Relaxed structures: TaSiC2

In TaSiC2, every Si atom was replaced by Ge or Hf. Each began in the structure of TaSiC2, and the atoms and the lattice relaxed within its symmetry.

TaGeC2 (P63mc), relaxed in PBE (VASP):
{"group": "P6_3mc", "cell": {"a": 3.301, "c": 11.393}, "sites": [["C", "2a", 0, 0, 0.0059], ["C", "2b", "1/3", "2/3", 0.2464], ["Ge", "2a", 0, 0, 0.1891], ["Ta", "2b", "1/3", "2/3", 0.4346]]}

TaGeC2 (P63mc), held on the lattice of TaSiC2, relaxed in PBE (VASP):
{"group": "P6_3mc", "cell": {"a": 3.212, "c": 11.13}, "sites": [["C", "2a", 0, 0, 0.0088], ["C", "2b", "1/3", "2/3", 0.2446], ["Ge", "2a", 0, 0, 0.1887], ["Ta", "2b", "1/3", "2/3", 0.4338]]}
